Relaxed structures from a DFT study of W on Li's site in LiNbO3 (R3c)

They can include metastable forms and reference structures, such as a clean host or a free molecule. Learned potentials proposed many of the starting structures, and made any amorphous part.

A periodic cell (Li15Nb16O48W, charge +3), relaxed in r2SCAN:
80
Lattice="-5.1376 -8.8986 0 -10.2753 0 0 -5.1376 -2.9662 -9.2559" pbc="T T T"
Li -12.795 -7.382 -9.228
Li -7.743 -7.446 -9.225
W -10.12 -11.695 -9.039
Nb -17.99 -10.447 -8.632
Nb -15.459 -6.041 -8.609
Nb -12.962 -10.296 -8.532
Nb -10.276 -5.909 -8.529
O -14.749 -4.241 -7.787
O -17.347 -8.804 -7.689
O -12.17 -8.831 -7.657
O -9.29 -7.272 -7.667
O -11.954 -6.115 -7.664
O -6.801 -6.067 -7.674
O -9.604 -4.35 -7.687
O -11.904 -2.872 -7.676
O -6.644 -2.793 -7.709
O -14.561 -10.523 -7.635
O -9.471 -10.513 -7.558
O -14.431 -7.248 -7.641
Li -12.853 -4.469 -6.966
Li -7.723 -4.46 -6.968
Li -15.471 -8.879 -6.888
Li -10.305 -8.821 -6.902
Nb -7.697 -7.517 -6.287
Nb -12.839 -7.388 -6.202
Nb -10.288 -2.96 -6.234
Nb -5.175 -2.928 -6.048
O -16.108 -10.337 -5.356
O -13.844 -8.763 -5.374
O -16.311 -7.624 -5.375
O -8.374 -5.881 -5.363
O -8.616 -3.168 -5.375
O -8.738 -8.775 -5.335
O -11.168 -7.593 -5.32
O -13.526 -5.845 -5.341
O -11.275 -4.354 -5.344
O -6.113 -4.378 -5.343
O -13.738 -3.105 -5.308
O -11.033 -10.32 -5.224
Li -15.399 -6.001 -4.733
Li -10.248 -5.961 -4.694
Li -7.792 -1.493 -4.656
Li -7.693 -10.328 -4.608
Nb -7.762 -4.581 -3.985
Nb -15.403 -8.897 -3.93
Nb -10.287 -8.859 -3.883
Nb -12.73 -4.419 -3.946
O -14.745 -7.333 -3.068
O -7.001 -2.948 -3.094
O -9.253 -1.369 -3.09
O -6.801 -9.082 -3.048
O -11.931 -9.04 -2.973
O -9.582 -7.307 -3.011
O -11.857 -5.8 -2.991
O -6.734 -5.841 -2.982
O -9.387 -4.61 -3.035
O -4.226 -4.558 -3.038
O -12.128 -2.904 -3.002
O -4.113 -1.309 -2.988
Li -12.885 -7.429 -2.373
Li -7.698 -7.448 -2.352
Li -10.228 -2.944 -2.372
Li -5.082 -2.896 -2.309
Nb -5.037 -5.756 -1.768
Nb -7.617 -1.669 -1.749
Nb -10.264 -5.952 -1.623
Nb -2.578 -1.451 -1.609
O -13.599 -8.91 -0.834
O -13.743 -6.156 -0.77
O -5.996 -1.698 -0.759
O -8.351 -8.801 -0.713
O -5.968 -7.425 -0.656
O -11.207 -7.254 -0.671
O -8.552 -6.099 -0.713
O -5.805 -4.411 -0.711
O -10.957 -4.327 -0.747
O -8.69 -2.831 -0.723
O -3.507 -2.822 -0.712
O -11.062 -1.445 -0.696
Li -5.141 -0.055 -0.021

A periodic cell (Li15Nb16O48W, charge +3, atomic moments summing to 1.9 μB), relaxed in r2SCAN:
80
Lattice="-5.1376 -8.8986 0 -10.2753 0 0 -5.1376 -2.9662 -9.2559" pbc="T T T"
Li -10.269 -3.015 -9.252
Li -12.804 -7.377 -9.234
W -15.318 -2.95 -9.115
Nb -17.886 -10.339 -8.567
Nb -12.938 -10.284 -8.569
Nb -15.453 -6.05 -8.593
Nb -10.269 -5.921 -8.53
O -6.637 -2.836 -7.763
O -9.404 -10.547 -7.664
O -17.275 -8.803 -7.664
O -12.163 -8.835 -7.656
O -14.429 -7.281 -7.652
O -9.261 -7.283 -7.67
O -11.956 -6.12 -7.67
O -6.805 -6.063 -7.667
O -9.603 -4.365 -7.669
O -14.737 -4.316 -7.722
O -11.875 -2.847 -7.667
O -14.526 -10.54 -7.642
Li -10.28 -8.854 -6.962
Li -12.828 -4.463 -6.957
Li -7.721 -4.434 -6.979
Li -15.413 -8.886 -6.844
Nb -12.84 -7.387 -6.211
Nb -7.711 -7.434 -6.229
Nb -10.278 -2.973 -6.213
Nb -5.136 -2.93 -6.091
O -16.091 -10.324 -5.359
O -13.843 -8.753 -5.367
O -8.714 -8.766 -5.351
O -16.315 -7.593 -5.359
O -13.522 -5.841 -5.352
O -8.594 -3.152 -5.363
O -11.009 -10.3 -5.298
O -11.161 -7.581 -5.33
O -8.389 -5.857 -5.345
O -11.275 -4.339 -5.333
O -6.107 -4.342 -5.337
O -13.728 -3.097 -5.292
Li -12.914 -10.376 -4.681
Li -15.382 -5.969 -4.69
Li -10.272 -5.938 -4.689
Li -7.68 -10.326 -4.621
Nb -7.736 -4.526 -3.954
Nb -15.408 -8.894 -3.914
Nb -10.309 -8.854 -3.916
Nb -12.786 -4.427 -3.916
O -6.814 -9.083 -3.054
O -14.742 -7.341 -3.053
O -6.991 -2.92 -3.066
O -9.256 -1.359 -3.065
O -11.942 -9.032 -2.982
O -9.584 -7.323 -3.031
O -11.844 -5.806 -2.998
O -6.739 -5.817 -2.992
O -9.378 -4.602 -3.02
O -4.226 -4.615 -3.016
O -12.14 -2.911 -3.001
O -4.151 -1.335 -3.028
Li -12.882 -7.404 -2.371
Li -7.701 -7.449 -2.364
Li -10.26 -2.934 -2.367
Li -5.095 -2.955 -2.311
Nb -5.08 -5.841 -1.68
Nb -7.626 -1.632 -1.727
Nb -10.268 -5.942 -1.648
Nb -2.658 -1.456 -1.649
O -13.62 -8.881 -0.759
O -8.38 -8.808 -0.731
O -5.999 -7.373 -0.676
O -11.226 -7.284 -0.691
O -13.727 -6.153 -0.739
O -8.56 -6.099 -0.73
O -10.964 -4.373 -0.732
O -5.82 -4.401 -0.713
O -8.707 -2.821 -0.726
O -3.559 -2.841 -0.727
O -6.02 -1.668 -0.73
O -11.147 -1.533 -0.734
Li -2.618 -4.448 0

A periodic cell (Li15Nb16O48W, charge +1), relaxed in r2SCAN:
80
Lattice="-5.1376 -8.8986 0 -10.2753 0 0 -5.1376 -2.9662 -9.2559" pbc="T T T"
Li -17.999 -7.466 -9.239
W -10.304 -11.672 -8.959
Nb -18.098 -10.492 -8.667
Nb -12.687 -10.377 -8.639
Nb -15.424 -6.006 -8.569
Nb -10.292 -5.928 -8.556
O -14.472 -10.625 -7.673
O -17.401 -8.835 -7.685
O -12.108 -8.848 -7.685
O -14.431 -7.296 -7.655
O -9.313 -7.274 -7.664
O -11.973 -6.131 -7.697
O -6.796 -6.098 -7.661
O -9.609 -4.397 -7.697
O -14.695 -4.312 -7.75
O -11.921 -2.851 -7.69
O -9.556 -10.487 -7.543
O -6.701 -2.962 -7.522
Li -15.442 -8.958 -7.008
Li -12.824 -4.46 -6.954
Li -10.292 -8.82 -6.858
Li -7.759 -4.527 -6.924
Nb -7.681 -7.527 -6.3
Nb -10.223 -2.871 -6.346
Nb -12.835 -7.429 -6.24
Nb -5.2 -2.991 -6.042
O -16.103 -10.309 -5.401
O -13.822 -8.796 -5.39
O -16.301 -7.616 -5.384
O -13.499 -5.879 -5.377
O -8.375 -5.896 -5.364
O -11.263 -4.33 -5.386
O -8.623 -3.194 -5.351
O -8.737 -8.778 -5.323
O -11.159 -7.614 -5.341
O -6.088 -4.429 -5.251
O -13.723 -3.118 -5.341
O -11.022 -10.367 -5.198
Li -17.959 -10.348 -4.661
Li -15.354 -6.009 -4.694
Li -10.252 -5.939 -4.704
Li -7.78 -1.524 -4.634
Nb -7.782 -4.552 -3.97
Nb -12.675 -4.422 -4.011
Nb -15.402 -8.893 -3.948
Nb -10.288 -8.861 -3.889
O -6.802 -9.093 -3.072
O -14.716 -7.326 -3.133
O -4.208 -4.581 -3.106
O -7.06 -2.936 -3.062
O -9.287 -1.382 -3.099
O -11.953 -9.045 -3.006
O -9.596 -7.339 -2.986
O -11.86 -5.809 -3.029
O -6.755 -5.836 -2.983
O -9.416 -4.644 -3.033
O -12.11 -2.901 -3.011
O -4.134 -1.338 -2.996
Li -7.696 -7.456 -2.379
Li -12.878 -7.408 -2.375
Li -10.219 -2.987 -2.371
Li -5.142 -2.919 -2.352
Nb -5.047 -5.738 -1.799
Nb -7.672 -1.586 -1.699
Nb -10.272 -5.948 -1.573
Nb -2.593 -1.488 -1.643
O -13.676 -8.878 -0.87
O -5.964 -7.341 -0.856
O -8.332 -8.808 -0.767
O -13.756 -6.111 -0.771
O -5.819 -4.348 -0.774
O -11.28 -7.266 -0.684
O -8.626 -6.087 -0.672
O -10.968 -4.312 -0.735
O -8.724 -2.847 -0.748
O -3.522 -2.843 -0.726
O -6.033 -1.645 -0.75
O -11.137 -1.442 -0.62
Li -10.24 -8.875 -0.006
Li -7.678 -4.437 -0.015

A periodic cell (Li15Nb16O48W, charge +1, atomic moments summing to 1.9 μB), relaxed in r2SCAN:
80
Lattice="-5.1376 -8.8986 0 -10.2753 0 0 -5.1376 -2.9662 -9.2559" pbc="T T T"
Li -10.282 -2.972 -9.25
Li -17.984 -7.452 -9.248
Li -12.813 -7.385 -9.248
W -10.137 -11.734 -8.964
Nb -18.066 -10.479 -8.653
Nb -12.876 -10.317 -8.566
Nb -15.421 -6.005 -8.577
Nb -10.276 -5.909 -8.547
O -14.514 -10.55 -7.663
O -17.363 -8.805 -7.662
O -12.152 -8.834 -7.655
O -14.426 -7.293 -7.656
O -9.299 -7.254 -7.655
O -11.957 -6.119 -7.673
O -6.789 -6.067 -7.664
O -14.657 -4.357 -7.7
O -9.602 -4.359 -7.692
O -11.89 -2.857 -7.677
O -6.699 -2.867 -7.665
O -9.495 -10.416 -7.526
Li -15.459 -8.921 -6.939
Li -10.303 -8.793 -6.88
Li -12.814 -4.468 -6.929
Li -7.731 -4.469 -6.941
Nb -7.666 -7.518 -6.303
Nb -10.295 -2.943 -6.262
Nb -12.843 -7.396 -6.215
Nb -5.151 -2.931 -6.119
O -16.106 -10.316 -5.376
O -13.832 -8.774 -5.373
O -16.294 -7.598 -5.358
O -8.375 -5.87 -5.375
O -11.278 -4.336 -5.354
O -8.623 -3.16 -5.376
O -8.725 -8.754 -5.319
O -11.167 -7.588 -5.332
O -13.519 -5.857 -5.349
O -6.106 -4.356 -5.323
O -13.726 -3.104 -5.3
O -11.016 -10.329 -5.238
Li -15.392 -5.953 -4.657
Li -10.26 -5.941 -4.684
Li -7.772 -1.513 -4.66
Li -7.69 -10.333 -4.616
Nb -7.757 -4.563 -4
Nb -15.399 -8.887 -3.927
Nb -10.279 -8.876 -3.897
Nb -12.773 -4.413 -3.934
O -6.801 -9.081 -3.053
O -14.725 -7.343 -3.063
O -4.229 -4.604 -3.054
O -7.015 -2.934 -3.088
O -9.269 -1.38 -3.097
O -11.94 -9.041 -3.003
O -9.59 -7.327 -3.007
O -11.853 -5.8 -3.014
O -6.73 -5.829 -3.004
O -9.386 -4.62 -3.038
O -12.12 -2.904 -2.998
O -4.118 -1.331 -3.002
Li -12.867 -7.418 -2.368
Li -10.228 -2.966 -2.36
Li -7.694 -7.441 -2.343
Li -5.11 -2.944 -2.343
Nb -5.089 -5.821 -1.688
Nb -7.633 -1.628 -1.732
Nb -10.28 -5.948 -1.614
Nb -2.575 -1.465 -1.605
O -13.596 -8.904 -0.857
O -13.723 -6.104 -0.773
O -6.006 -1.66 -0.754
O -8.359 -8.803 -0.741
O -11.24 -7.253 -0.688
O -6.02 -7.31 -0.695
O -8.582 -6.091 -0.701
O -5.822 -4.362 -0.738
O -10.951 -4.33 -0.737
O -8.701 -2.846 -0.746
O -3.516 -2.839 -0.712
O -11.098 -1.474 -0.694

A periodic cell (Li15Nb16O48W, charge -1), relaxed in r2SCAN:
80
Lattice="-5.1376 -8.8986 0 -10.2753 0 0 -5.1376 -2.9662 -9.2559" pbc="T T T"
Li -15.381 -11.804 -9.249
Li -12.901 -7.423 -9.243
W -5.121 -2.959 -8.862
Nb -18.136 -10.518 -8.64
Nb -12.615 -10.445 -8.645
Nb -10.266 -5.928 -8.565
Nb -15.44 -5.727 -8.63
O -14.464 -10.632 -7.664
O -12.129 -8.89 -7.674
O -17.354 -8.832 -7.67
O -9.276 -7.266 -7.674
O -14.374 -7.235 -7.682
O -11.925 -6.128 -7.683
O -6.777 -6.059 -7.679
O -9.607 -4.405 -7.675
O -11.897 -2.836 -7.664
O -9.536 -10.393 -7.519
O -14.501 -4.338 -7.514
O -6.752 -3.064 -7.517
Li -15.392 -8.897 -7.151
Li -10.317 -8.77 -6.89
Li -12.697 -4.473 -6.892
Li -7.788 -4.549 -6.894
Nb -7.625 -7.521 -6.329
Nb -12.958 -7.417 -6.318
Nb -10.216 -2.839 -6.332
Nb -5.124 -2.968 -6.107
O -16.122 -10.304 -5.373
O -13.837 -8.813 -5.386
O -16.27 -7.573 -5.369
O -11.177 -7.606 -5.381
O -8.361 -5.875 -5.378
O -11.26 -4.32 -5.372
O -8.704 -8.733 -5.335
O -13.481 -5.882 -5.335
O -8.626 -3.179 -5.328
O -11.017 -10.344 -5.232
O -6.064 -4.37 -5.218
O -13.706 -3.072 -5.231
Li -10.264 -5.939 -4.717
Li -7.754 -1.526 -4.655
Li -7.707 -10.302 -4.649
Li -15.335 -5.953 -4.644
Nb -10.347 -8.801 -3.983
Nb -7.753 -4.57 -3.987
Nb -12.688 -4.422 -3.983
Nb -15.403 -8.891 -3.935
O -6.821 -9.059 -3.095
O -14.691 -7.354 -3.092
O -4.194 -4.641 -3.062
O -7.037 -2.935 -3.058
O -9.289 -1.383 -3.089
O -4.146 -1.315 -3.055
O -11.973 -9.04 -3.003
O -9.608 -7.34 -3.024
O -11.834 -5.805 -3.013
O -6.734 -5.849 -2.984
O -9.374 -4.644 -3.015
O -12.096 -2.911 -2.983
Li -7.736 -7.441 -2.357
Li -5.123 -2.96 -2.442
Li -12.84 -7.39 -2.328
Li -10.222 -2.991 -2.337
Nb -5.07 -5.811 -1.72
Nb -7.639 -1.589 -1.719
Nb -2.678 -1.483 -1.704
Nb -10.268 -5.933 -1.537
O -13.663 -8.94 -0.798
O -8.373 -8.823 -0.757
O -5.931 -7.379 -0.801
O -13.722 -6.124 -0.751
O -3.554 -2.871 -0.758
O -8.724 -2.847 -0.771
O -11.182 -1.449 -0.785
O -11.285 -7.291 -0.691
O -8.586 -6.144 -0.693
O -10.938 -4.365 -0.707
O -5.841 -4.388 -0.747
O -6.017 -1.64 -0.745
Li -12.795 -4.498 0.001

A periodic cell (Li15Nb16O48W, charge +5), relaxed in r2SCAN:
80
Lattice="-5.1376 -8.8986 0 -10.2753 0 0 -5.1376 -2.9662 -9.2559" pbc="T T T"
Li -12.777 -7.38 -9.248
W -5.131 -2.964 -9.156
Nb -17.801 -10.306 -8.562
Nb -12.988 -10.264 -8.554
Nb -15.444 -6.119 -8.556
Nb -10.274 -5.93 -8.511
O -9.404 -10.662 -7.78
O -14.797 -4.316 -7.777
O -6.612 -2.818 -7.774
O -12.153 -8.855 -7.655
O -9.257 -7.291 -7.661
O -11.967 -6.14 -7.668
O -6.81 -6.084 -7.659
O -9.608 -4.371 -7.662
O -11.866 -2.843 -7.66
O -14.552 -10.531 -7.626
O -17.252 -8.823 -7.625
O -14.434 -7.336 -7.621
Li -10.265 -8.897 -7.002
Li -12.841 -4.461 -7.028
Li -7.72 -4.439 -7.02
Li -15.409 -8.9 -6.777
Nb -12.844 -7.382 -6.201
Nb -7.729 -7.428 -6.206
Nb -10.255 -2.978 -6.204
Nb -5.135 -2.966 -6.087
O -8.726 -8.783 -5.354
O -16.073 -10.339 -5.343
O -10.997 -10.319 -5.331
O -13.84 -8.752 -5.348
O -16.33 -7.611 -5.341
O -11.158 -7.581 -5.318
O -8.403 -5.866 -5.32
O -13.524 -5.847 -5.344
O -11.259 -4.352 -5.321
O -6.096 -4.365 -5.314
O -8.579 -3.164 -5.349
O -13.712 -3.102 -5.325
Li -12.911 -10.379 -4.707
Li -17.942 -10.316 -4.701
Li -15.38 -5.993 -4.698
Li -10.273 -5.94 -4.704
Nb -7.727 -4.552 -3.952
Nb -15.407 -8.894 -3.912
Nb -10.356 -8.83 -3.945
Nb -12.739 -4.409 -3.95
O -11.956 -9.052 -2.975
O -6.816 -9.101 -3.043
O -9.594 -7.351 -3.014
O -14.744 -7.34 -3.037
O -11.849 -5.806 -3.003
O -6.731 -5.821 -2.97
O -9.379 -4.629 -3.001
O -4.217 -4.581 -3.029
O -12.134 -2.914 -2.974
O -6.99 -2.944 -3.04
O -9.262 -1.358 -3.04
O -4.193 -1.362 -3.031
Li -12.866 -7.4 -2.381
Li -7.704 -7.445 -2.389
Li -10.25 -2.946 -2.395
Li -5.132 -2.96 -2.3
Nb -10.272 -5.929 -1.675
Nb -5.009 -5.773 -1.736
Nb -7.638 -1.675 -1.739
Nb -2.762 -1.445 -1.733
O -13.745 -8.883 -0.698
O -8.357 -8.822 -0.711
O -5.979 -7.461 -0.689
O -11.277 -7.314 -0.73
O -13.739 -6.144 -0.704
O -8.581 -6.111 -0.722
O -10.97 -4.375 -0.722
O -5.803 -4.413 -0.71
O -8.732 -2.819 -0.706
O -3.563 -2.816 -0.718
O -6.059 -1.676 -0.711
O -11.099 -1.446 -0.689
Li -2.634 -4.407 -0.011
Li -5.144 -0.075 -0.002

A periodic cell (Li15Nb16O48W, atomic moments summing to 0.9 μB), relaxed in r2SCAN:
80
Lattice="-5.1376 -8.8986 0 -10.2753 0 0 -5.1376 -2.9662 -9.2559" pbc="T T T"
Li -17.984 -7.468 -9.251
W -10.279 -11.732 -8.924
Nb -18.132 -10.488 -8.657
Nb -12.655 -10.391 -8.643
Nb -15.425 -5.967 -8.578
Nb -10.288 -5.927 -8.561
O -14.467 -10.625 -7.664
O -12.12 -8.853 -7.67
O -17.386 -8.82 -7.669
O -14.431 -7.293 -7.673
O -9.308 -7.262 -7.657
O -11.972 -6.13 -7.699
O -6.796 -6.078 -7.665
O -14.63 -4.36 -7.667
O -9.62 -4.397 -7.69
O -11.919 -2.833 -7.677
O -9.535 -10.397 -7.517
O -6.744 -3.018 -7.54
Li -15.425 -8.944 -7.024
Li -10.297 -8.786 -6.857
Li -12.79 -4.46 -6.928
Li -7.781 -4.529 -6.909
Nb -7.664 -7.524 -6.304
Nb -12.855 -7.425 -6.252
Nb -10.237 -2.857 -6.347
Nb -5.167 -2.966 -6.101
O -16.114 -10.294 -5.39
O -13.831 -8.794 -5.389
O -16.29 -7.588 -5.373
O -13.499 -5.88 -5.368
O -8.379 -5.884 -5.366
O -11.269 -4.325 -5.383
O -8.727 -8.753 -5.312
O -11.169 -7.601 -5.349
O -8.636 -3.185 -5.342
O -13.716 -3.108 -5.3
O -11.025 -10.345 -5.215
O -6.086 -4.387 -5.246
Li -15.35 -5.973 -4.679
Li -10.259 -5.93 -4.706
Li -7.694 -10.34 -4.645
Li -7.775 -1.525 -4.641
Nb -7.767 -4.548 -3.987
Nb -12.696 -4.413 -3.999
Nb -15.409 -8.888 -3.937
Nb -10.305 -8.87 -3.91
O -6.808 -9.076 -3.068
O -14.707 -7.334 -3.115
O -4.205 -4.608 -3.086
O -7.055 -2.927 -3.06
O -9.288 -1.38 -3.096
O -11.968 -9.033 -2.999
O -9.61 -7.348 -2.997
O -11.852 -5.801 -3.027
O -6.751 -5.835 -2.986
O -9.395 -4.641 -3.022
O -12.106 -2.899 -3
O -4.138 -1.338 -3.012
Li -12.868 -7.391 -2.364
Li -7.702 -7.447 -2.361
Li -10.224 -2.985 -2.355
Li -5.137 -2.941 -2.373
Nb -5.07 -5.777 -1.763
Nb -7.662 -1.584 -1.707
Nb -10.271 -5.956 -1.573
Nb -2.61 -1.487 -1.641
O -13.675 -8.916 -0.823
O -8.356 -8.818 -0.762
O -5.96 -7.327 -0.827
O -13.74 -6.109 -0.77
O -5.835 -4.353 -0.767
O -8.727 -2.847 -0.757
O -6.027 -1.637 -0.751
O -11.288 -7.268 -0.683
O -8.614 -6.114 -0.683
O -10.964 -4.339 -0.727
O -3.537 -2.863 -0.728
O -11.151 -1.469 -0.674
Li -10.246 -8.858 -0.001
Li -7.699 -4.446 -0.011

A periodic cell (Li15Nb16O48W, charge +2, atomic moments summing to 0.9 μB), relaxed in r2SCAN:
80
Lattice="-5.1376 -8.8986 0 -10.2753 0 0 -5.1376 -2.9662 -9.2559" pbc="T T T"
Li -7.74 -7.464 -9.242
Li -12.802 -7.38 -9.234
W -20.358 -11.73 -9.031
Nb -18.039 -10.475 -8.65
Nb -15.451 -6.028 -8.597
Nb -12.922 -10.294 -8.55
Nb -10.276 -5.905 -8.536
O -17.362 -8.809 -7.671
O -9.295 -7.265 -7.665
O -11.953 -6.107 -7.663
O -6.797 -6.062 -7.664
O -9.597 -4.354 -7.691
O -14.72 -4.278 -7.73
O -11.888 -2.876 -7.68
O -6.642 -2.813 -7.723
O -14.53 -10.534 -7.643
O -12.172 -8.816 -7.649
O -14.43 -7.254 -7.642
O -9.483 -10.485 -7.523
Li -12.848 -4.462 -6.95
Li -7.722 -4.447 -6.967
Li -15.467 -8.898 -6.904
Li -10.305 -8.817 -6.913
Nb -7.681 -7.531 -6.302
Nb -10.306 -2.958 -6.25
Nb -12.837 -7.385 -6.203
Nb -5.16 -2.918 -6.068
O -16.109 -10.328 -5.365
O -13.839 -8.761 -5.372
O -16.304 -7.612 -5.368
O -8.386 -5.883 -5.367
O -8.62 -3.171 -5.385
O -8.734 -8.767 -5.323
O -11.167 -7.586 -5.319
O -13.525 -5.844 -5.34
O -6.113 -4.367 -5.347
O -11.282 -4.344 -5.341
O -13.741 -3.097 -5.275
O -11.037 -10.317 -5.227
Li -15.395 -5.979 -4.713
Li -10.258 -5.952 -4.695
Li -7.798 -1.508 -4.676
Li -7.69 -10.327 -4.603
Nb -7.774 -4.585 -4.01
Nb -15.4 -8.894 -3.929
Nb -10.281 -8.868 -3.887
Nb -12.76 -4.416 -3.925
O -14.741 -7.34 -3.061
O -6.997 -2.95 -3.101
O -9.254 -1.381 -3.106
O -6.799 -9.076 -3.047
O -11.933 -9.038 -2.981
O -9.583 -7.313 -3.009
O -11.853 -5.801 -2.989
O -6.738 -5.836 -2.994
O -9.386 -4.608 -3.035
O -4.223 -4.586 -3.029
O -12.121 -2.904 -2.998
O -4.113 -1.317 -2.993
Li -12.88 -7.421 -2.377
Li -7.704 -7.445 -2.354
Li -10.23 -2.95 -2.368
Li -5.076 -2.921 -2.32
Nb -7.607 -1.675 -1.763
Nb -5.085 -5.798 -1.718
Nb -10.275 -5.957 -1.621
Nb -2.57 -1.453 -1.599
O -13.607 -8.92 -0.873
O -13.742 -6.144 -0.768
O -5.993 -1.681 -0.763
O -8.354 -8.798 -0.726
O -11.218 -7.256 -0.679
O -8.556 -6.094 -0.713
O -5.817 -4.379 -0.723
O -10.956 -4.334 -0.732
O -8.688 -2.834 -0.729
O -3.506 -2.828 -0.709
O -11.063 -1.481 -0.721
O -5.974 -7.326 -0.616
Li -5.144 -0.034 -0.009

A periodic cell (Li15Nb16O48W, charge +2, atomic moments summing to 2.8 μB), relaxed in r2SCAN:
80
Lattice="-5.1376 -8.8986 0 -10.2753 0 0 -5.1376 -2.9662 -9.2559" pbc="T T T"
Li -7.732 -7.41 -9.254
Li -12.819 -7.38 -9.248
Li -10.255 -2.984 -9.247
W -5.127 -2.951 -9.057
Nb -17.914 -10.354 -8.573
Nb -12.879 -10.324 -8.577
Nb -15.422 -5.995 -8.568
Nb -10.271 -5.922 -8.543
O -14.513 -10.566 -7.667
O -9.431 -10.528 -7.674
O -12.141 -8.855 -7.662
O -17.294 -8.819 -7.668
O -14.418 -7.294 -7.66
O -9.268 -7.277 -7.668
O -11.954 -6.126 -7.68
O -6.799 -6.076 -7.668
O -14.682 -4.351 -7.683
O -9.601 -4.373 -7.673
O -6.693 -2.89 -7.67
O -11.874 -2.833 -7.661
Li -15.406 -8.903 -6.889
Li -10.269 -8.855 -6.946
Li -12.811 -4.462 -6.948
Li -7.728 -4.458 -6.947
Nb -12.842 -7.396 -6.229
Nb -7.706 -7.421 -6.233
Nb -10.258 -2.954 -6.232
Nb -5.134 -2.959 -6.111
O -16.082 -10.315 -5.374
O -13.834 -8.764 -5.372
O -8.711 -8.764 -5.356
O -16.308 -7.59 -5.363
O -13.51 -5.854 -5.359
O -8.38 -5.854 -5.354
O -8.59 -3.151 -5.354
O -10.994 -10.323 -5.302
O -11.156 -7.586 -5.344
O -6.093 -4.354 -5.298
O -11.266 -4.329 -5.349
O -13.717 -3.095 -5.306
Li -12.893 -10.381 -4.658
Li -15.373 -5.966 -4.657
Li -10.264 -5.928 -4.683
Li -17.95 -10.328 -4.644
Nb -15.406 -8.887 -3.922
Nb -10.303 -8.849 -3.924
Nb -7.722 -4.491 -3.927
Nb -12.779 -4.427 -3.931
O -6.816 -9.086 -3.07
O -14.731 -7.338 -3.063
O -9.27 -1.352 -3.058
O -11.947 -9.04 -3.007
O -9.584 -7.334 -3.022
O -11.85 -5.808 -3.013
O -6.741 -5.815 -2.996
O -9.387 -4.62 -3.025
O -4.229 -4.613 -3.05
O -12.13 -2.913 -3.005
O -7.016 -2.91 -3.047
O -4.156 -1.344 -3.038
Li -12.876 -7.403 -2.356
Li -7.692 -7.443 -2.36
Li -10.249 -2.946 -2.356
Li -5.131 -2.956 -2.326
Nb -5.082 -5.832 -1.673
Nb -7.658 -1.56 -1.672
Nb -2.659 -1.474 -1.664
Nb -10.27 -5.923 -1.623
O -8.374 -8.811 -0.75
O -13.593 -8.866 -0.74
O -11.253 -7.287 -0.702
O -6.051 -7.328 -0.742
O -13.728 -6.12 -0.739
O -8.599 -6.088 -0.697
O -10.962 -4.371 -0.719
O -5.826 -4.375 -0.731
O -3.565 -2.85 -0.734
O -8.721 -2.832 -0.745
O -11.171 -1.552 -0.727
O -6.024 -1.649 -0.725

A periodic cell (Li15Nb16O48W, charge +4, atomic moments summing to 0.9 μB), relaxed in r2SCAN:
80
Lattice="-5.1376 -8.8986 0 -10.2753 0 0 -5.1376 -2.9662 -9.2559" pbc="T T T"
W -10.251 -11.8 -9.157
Li -12.782 -7.385 -9.234
Li -7.767 -7.397 -9.243
Nb -17.821 -10.315 -8.569
Nb -15.456 -6.086 -8.579
Nb -12.985 -10.275 -8.545
Nb -10.268 -5.922 -8.517
O -14.791 -4.293 -7.793
O -6.658 -2.814 -7.754
O -9.383 -10.601 -7.738
O -17.258 -8.813 -7.654
O -12.163 -8.844 -7.655
O -9.254 -7.289 -7.669
O -11.954 -6.129 -7.665
O -6.811 -6.08 -7.659
O -9.602 -4.361 -7.668
O -11.867 -2.844 -7.663
O -14.567 -10.518 -7.627
O -14.433 -7.292 -7.627
Li -10.272 -8.865 -6.972
Li -12.846 -4.461 -7.003
Li -7.723 -4.444 -6.985
Li -15.415 -8.876 -6.797
Nb -12.831 -7.388 -6.2
Nb -7.725 -7.422 -6.21
Nb -10.265 -2.967 -6.206
Nb -5.143 -2.948 -6.093
O -13.839 -8.753 -5.352
O -8.719 -8.779 -5.358
O -16.321 -7.609 -5.353
O -8.588 -3.156 -5.356
O -16.084 -10.335 -5.337
O -10.995 -10.313 -5.312
O -11.154 -7.585 -5.322
O -8.388 -5.86 -5.327
O -13.525 -5.844 -5.35
O -11.262 -4.353 -5.333
O -6.103 -4.356 -5.328
O -13.72 -3.106 -5.339
Li -12.906 -10.377 -4.668
Li -15.384 -5.99 -4.72
Li -10.259 -5.948 -4.69
Li -7.681 -10.324 -4.64
Nb -12.743 -4.416 -3.954
Nb -15.404 -8.893 -3.907
Nb -10.315 -8.853 -3.919
Nb -7.722 -4.517 -3.936
O -7.001 -2.919 -3.055
O -6.809 -9.082 -3.041
O -11.936 -9.048 -2.977
O -14.744 -7.327 -3.046
O -9.589 -7.327 -3.025
O -11.855 -5.801 -3.003
O -6.734 -5.815 -2.971
O -9.382 -4.617 -3.018
O -4.225 -4.563 -3.032
O -12.138 -2.908 -3.006
O -9.259 -1.352 -3.044
O -4.145 -1.332 -3.017
Li -12.875 -7.417 -2.375
Li -7.707 -7.443 -2.375
Li -10.252 -2.936 -2.373
Li -5.112 -2.913 -2.306
Nb -10.264 -5.931 -1.664
Nb -5.016 -5.762 -1.748
Nb -7.646 -1.633 -1.699
Nb -2.668 -1.451 -1.667
O -13.649 -8.899 -0.723
O -8.365 -8.805 -0.721
O -5.999 -7.411 -0.673
O -11.249 -7.3 -0.727
O -13.734 -6.15 -0.727
O -8.58 -6.101 -0.72
O -10.968 -4.362 -0.738
O -5.805 -4.411 -0.705
O -8.706 -2.836 -0.71
O -3.547 -2.828 -0.722
O -6.025 -1.682 -0.723
O -11.123 -1.5 -0.707
Li -5.133 -0.068 -0.015
